Relaxed structures: V2TaNb2C5

Films of V2TaNb2C5 were cut with (100) or (110) faces. Each has the bulk's composition, and bare surfaces. Indices refer to the conventional cell of the ordered crystal (C2/m). The in-plane lattice was held at the bulk's, and all atoms relaxed.

V2TaNb2C5 (C2/m), relaxed in r2SCAN+rVV10:
{"group": "C2/m", "cell": {"a": 10.24, "b": 3.081, "c": 7.554, "beta": 119.52}, "sites": [["C", "2a", 0, 0, 0], ["C", "4i", 0.0949, 0.5, 0.3921], ["C", "4i", 0.198, 0, 0.8089], ["Nb", "4i", 0.1925, 0, 0.284], ["Ta", "2c", 0, 0, 0.5], ["V", "4i", 0.1112, 0.5, 0.9035]]}

The (100) surface of V2TaNb2C5 (C2/m), 13.3 Å film, relaxed in r2SCAN:
30
Lattice="7.5709 0 0 0 3.0855 0 0 0 25.3649" pbc="T T F"
C 0.261 1.543 6.653
Nb 3.683 1.543 6.677
C 4.959 0 7.267
V 1.096 0 7.414
Ta 6.283 1.543 8.109
C 2.553 1.543 8.266
C 0.017 0 9.073
V 3.785 0 9.256
Nb 1.344 1.543 10.002
C 4.988 1.543 9.981
C 2.616 0 10.933
Nb 6.245 0 10.905
V 3.782 1.543 11.72
C 7.54 1.543 11.835
Ta 1.278 0 12.682
C 5.063 0 12.682
C 2.587 1.543 13.53
V 6.345 1.543 13.645
C 7.511 0 14.432
Nb 3.882 0 14.46
Nb 1.212 1.543 15.363
C 5.139 1.543 15.384
V 6.342 0 16.109
C 2.539 0 16.292
C 0.003 1.543 17.099
Ta 3.844 1.543 17.256
V 1.46 0 17.95
C 5.168 0 18.098
C 2.295 1.543 18.712
Nb 6.444 1.543 18.688

The (100) surface of V2TaNb2C5 (C2/m), 13.3 Å film, relaxed in PBEsol:
30
Lattice="7.5065 0 0 0 3.0669 0 0 0 25.3649" pbc="T T F"
C 0.28 1.533 6.69
Nb 3.649 1.533 6.697
C 4.914 0 7.286
V 1.111 0 7.48
Ta 6.228 1.533 8.143
C 2.532 1.533 8.296
C 0.016 0 9.103
V 3.747 0 9.258
Nb 1.326 1.533 10.037
C 4.94 1.533 9.991
C 2.603 0 10.945
Nb 6.198 0 10.898
V 3.762 1.533 11.739
C 7.468 1.533 11.841
Ta 1.267 0 12.682
C 5.02 0 12.682
C 2.573 1.533 13.524
V 6.279 1.533 13.625
C 7.437 0 14.42
Nb 3.843 0 14.467
Nb 1.209 1.533 15.328
C 5.1 1.533 15.374
V 6.293 0 16.107
C 2.518 0 16.262
C 0.003 1.533 17.068
Ta 3.812 1.533 17.222
V 1.423 0 17.885
C 5.126 0 18.079
C 2.255 1.533 18.675
Nb 6.392 1.533 18.668

The (110) surface of V2TaNb2C5 (C2/m), 11.6 Å film, relaxed in r2SCAN:
40
Lattice="5.3562 0.0012 0 -1.7862 6.6752 0 0 0 24.0395" pbc="T T F"
C 2.678 4.118 6.54
V 0.916 0.872 6.877
C 0.015 5.912 7.138
Nb 3.612 2.438 7.202
C 4.543 0.513 7.609
Ta 0.971 3.968 7.619
Nb 3.574 5.287 8.145
C 1.783 1.87 8.234
V 2.812 0.064 8.766
C -0.862 3.306 8.799
C 1.759 4.818 9.347
V 0.017 1.402 9.529
Nb 2.689 2.793 9.988
C -0.855 6.266 10
Ta -0.032 4.308 10.541
C 3.593 0.968 10.57
C 0.852 2.33 11.15
Nb 2.647 5.797 11.137
V 1.793 0.508 11.659
C 3.599 3.788 11.746
C 0.874 5.277 12.293
V 4.466 1.882 12.38
C 0.051 0.058 12.89
Nb 1.826 3.267 12.903
C 2.666 1.421 13.469
Ta -0.852 4.756 13.498
C -0.029 2.798 14.039
Nb 1.784 6.272 14.051
V 0.886 0.986 14.511
C 2.714 4.247 14.693
C -0.021 5.758 15.24
V 3.447 2.325 15.273
C 4.476 0.519 15.805
Nb 0.899 3.778 15.894
C 1.716 1.877 16.431
Ta 3.502 5.097 16.42
Nb 0.861 6.627 16.838
C 4.458 3.152 16.901
V -0.014 1.516 17.163
C 1.795 4.947 17.5

The (110) surface of V2TaNb2C5 (C2/m), 11.6 Å film, relaxed in PBEsol:
40
Lattice="5.3178 0.0004 0 -1.7744 6.6171 0 0 0 24.0395" pbc="T T F"
C 2.655 4.087 6.561
V 0.908 0.854 6.885
Nb 3.561 2.397 7.224
C 0.02 5.848 7.155
C 4.505 0.499 7.628
Ta 0.951 3.916 7.656
Nb 3.55 5.228 8.184
C 1.758 1.847 8.26
V 2.762 0.056 8.82
C -0.861 3.263 8.816
C 1.749 4.775 9.366
V 0.015 1.397 9.515
Nb 2.66 2.78 9.999
C -0.839 6.214 10.003
C 3.568 0.961 10.582
Ta -0.023 4.262 10.552
Nb 2.646 5.735 11.137
C 0.839 2.303 11.159
V 1.788 0.506 11.675
C 3.568 3.748 11.749
C 0.871 5.237 12.29
V 4.425 1.862 12.365
C 0.057 0.064 12.88
Nb 1.794 3.25 12.903
C 2.646 1.407 13.457
Ta -0.855 4.723 13.488
C -0.039 2.77 14.036
Nb 1.78 6.205 14.04
V 0.881 0.971 14.524
C 2.69 4.21 14.673
V 3.451 2.312 15.219
C -0.017 5.722 15.224
C 4.456 0.521 15.78
Nb 0.889 3.757 15.856
C 1.709 1.869 16.412
Ta 3.488 5.069 16.383
Nb 0.879 6.588 16.816
C 4.42 3.137 16.884
V -0.012 1.513 17.154
C 1.785 4.898 17.479

The (110) surface of V2TaNb2C5 (C2/m), 11.6 Å film, relaxed in r2SCAN+rVV10:
40
Lattice="5.3476 0.0009 0 -1.7837 6.6606 0 0 0 24.0395" pbc="T T F"
C 2.671 4.112 6.543
V 0.912 0.87 6.877
C 0.015 5.898 7.141
Nb 3.601 2.429 7.204
C 4.534 0.51 7.615
Ta 0.966 3.956 7.624
C 1.776 1.865 8.24
Nb 3.568 5.273 8.153
V 2.8 0.062 8.779
C -0.862 3.296 8.803
C 1.755 4.806 9.351
V 0.019 1.401 9.527
Nb 2.682 2.789 9.991
C -0.852 6.252 10.001
Ta -0.03 4.296 10.543
C 3.588 0.966 10.572
Nb 2.645 5.782 11.137
C 0.849 2.325 11.153
V 1.791 0.508 11.666
C 3.593 3.779 11.747
C 0.872 5.266 12.292
V 4.458 1.876 12.373
C 0.053 0.058 12.887
Nb 1.82 3.263 12.902
C 2.661 1.418 13.467
Ta -0.852 4.748 13.496
C -0.031 2.792 14.038
Nb 1.784 6.256 14.049
V 0.883 0.982 14.513
C 2.71 4.238 14.688
C -0.02 5.748 15.237
V 3.449 2.322 15.261
C 4.473 0.519 15.8
Nb 0.897 3.772 15.887
C 1.715 1.874 16.424
Ta 3.499 5.088 16.415
Nb 0.865 6.616 16.836
C 4.45 3.147 16.899
V -0.011 1.513 17.162
C 1.794 4.933 17.497
